Hexagonal RbBeSb from first principles

RbBeSb was modelled from KBeSb (P-6m2) by replacing K by Rb.

VASP relaxed the cell in r2SCAN, with PBE PAW potentials (Be, Rb_sv, Sb), a 450 eV cutoff, Gaussian smearing of 0.02 eV. That geometry also served for the hybrid HSE06 (VASP).

Computing times, on virtual CPUs of a shared Intel Xeon server
Method | k-points | One run
r2SCAN (VASP) | 8×8×5 | not given
rSCAN (GPAW) | 8×8×5 | 48 s on 2 CPUs
MN12-L (VASP) | 8×8×5 | not given
HSEsol (VASP) | 4×4×3 | not given
HSE06 (VASP) | 4×4×3 | not given
RPA@r2SCAN (VASP) | n/a | not given
One run is the wall time to compute the 3-atom cell from scratch, at fixed geometry with those k-points, plus any analysis of its bands, orbitals and charges, which differs between methods. Semilocal runs correct the energies, forces and stresses of HSE06 (VASP) for a coarse k-mesh, and a single run's time leaves them out. The RPA's time for a cell covers about twenty starts of its program, on the primitive cell and several k-meshes, which count as one run.

Spin-orbit coupling is left out of the gap, though the crystal holds Sb. A mobility here is the drift mobility that phonons alone allow, with no impurities, defects or alloy disorder; a Hall mobility can be 0.6 to 2 times that. It is from the Boltzmann equation at the r2SCAN geometry, with bands fitted to a separate HSE06 run and spin–orbit coupling added. The phonons and couplings are PBEsol's, as the program for them takes no meta-GGA. The phonons are adjusted to match the speeds of sound and zone-centre vibrations of r2SCAN (VASP), and PBEsol's permittivity is lowered by a rule tuned to measured ones. In tests with r2SCAN the mobility was 0.7 to 1.2 times the highest measured one for the purest crystals (Si, Ge, GaAs and InP). Across 33 crystals this ratio was typically 1.3, as it was with PBEsol, and between 0.8 and 5 in four cases out of five. A change of under about 10% can be numerical. For electrons, two kinds of valley lie so close in energy that HSE06's usual error could change the mobility greatly. The HSE06 k-mesh is coarse, which can put its gap about 0.05 eV off.

The crystal is hexagonal (P-6m2). Its primitive cell in JSON:
{"lattice_angstrom": [[4.2412, 0.0, 0.0], [-2.1206, 3.673, 0.0], [0.0, 0.0, 5.7616]], "species": ["Be", "Rb", "Sb"], "fractional": [[0.3333, 0.6667, 0.5], [0.0, 0.0, 0.0], [0.6667, 0.3333, 0.5]]}

Method | Band gap (eV) | Formation energy (eV/atom) | Volume per atom (Å³) | Electron mobility at 300 K (mean over directions), in cm²/(V s)
r2SCAN | 0.99 | −0.330 | 29.92 | 83.3
HSE06 | 1.35 | n/a | n/a | n/a

In r2SCAN the gap is indirect; the valence edge is mainly Sb p and Be p; the conduction edge is mainly Be p. MN12-L typically makes a semiconductor's gap 0.8 eV too narrow. MN12-L in the program VASP disagrees on the band gap, giving 0.44 eV. AM05 in the program VASP disagrees on the formation energy, giving −0.147 eV/atom.

At 0 K, r2SCAN finds no imaginary vibration at the zone centre. The RPA's numerical error is about 5 meV per atom in a crystal with a clear gap and 15 in one without, or at times three times that, so it doesn't resolve smaller differences. In RPA@r2SCAN (VASP), at the r2SCAN geometry, this crystal's formation energy from the elements is −0.354 eV/atom.